Relaxed structures: Ti3CN2

Biaxial strain was applied to Ti3CN2 in the (001) plane. Positive strain is tensile. Indices refer to the conventional cell of the ordered crystal (C2/m). On the cubic axes of the simpler crystal in which C and N aren't told apart, (001) is of the type {111}. The atoms and the rest of the lattice relaxed, so that the only stress is the imposed one.

Ti3CN2 (C2/m), -1% biaxial strain in the (001) plane, relaxed in PBEsol (VASP):
{"group": "C2/m", "cell": {"a": 15.4, "b": 2.966, "c": 5.207, "beta": 109.17}, "sites": [["C", "4i", 0.0843, 0, 0.2517], ["N", "4i", 0.0839, 0.5, 0.7498], ["N", "4i", 0.2492, 0.5, 0.2475], ["Ti", "2b", 0, 0.5, 0], ["Ti", "2c", 0, 0, 0.5], ["Ti", "4i", 0.166, 0, 0.0002], ["Ti", "4i", 0.1663, 0.5, 0.4995]]}

Ti3CN2 (C2/m), -2% biaxial strain in the (001) plane, relaxed in PBEsol (VASP):
{"group": "C2/m", "cell": {"a": 15.245, "b": 2.936, "c": 5.231, "beta": 108.88}, "sites": [["C", "4i", 0.0843, 0, 0.2517], ["N", "4i", 0.0839, 0.5, 0.7498], ["N", "4i", 0.2493, 0.5, 0.2476], ["Ti", "2b", 0, 0.5, 0], ["Ti", "2c", 0, 0, 0.5], ["Ti", "4i", 0.166, 0, 0.0002], ["Ti", "4i", 0.1663, 0.5, 0.4995]]}

Ti3CN2 (C2/m), -3% biaxial strain in the (001) plane, relaxed in PBEsol (VASP):
{"group": "C2/m", "cell": {"a": 15.089, "b": 2.906, "c": 5.255, "beta": 108.6}, "sites": [["C", "4i", 0.0843, 0, 0.2516], ["N", "4i", 0.084, 0.5, 0.7497], ["N", "4i", 0.2494, 0.5, 0.2477], ["Ti", "2b", 0, 0.5, 0], ["Ti", "2c", 0, 0, 0.5], ["Ti", "4i", 0.1661, 0, 0.0002], ["Ti", "4i", 0.1664, 0.5, 0.4996]]}

Ti3CN2 (C2/m), -3% biaxial strain in the (001) plane, other dimensions held, relaxed in PBEsol (VASP):
{"group": "C2/m", "cell": {"a": 15.089, "b": 2.906, "c": 5.168, "beta": 108.93}, "sites": [["C", "4i", 0.0843, 0, 0.2516], ["N", "4i", 0.0839, 0.5, 0.7497], ["N", "4i", 0.2493, 0.5, 0.2477], ["Ti", "2b", 0, 0.5, 0], ["Ti", "2c", 0, 0, 0.5], ["Ti", "4i", 0.1661, 0, 0.9999], ["Ti", "4i", 0.1665, 0.5, 0.4999]]}
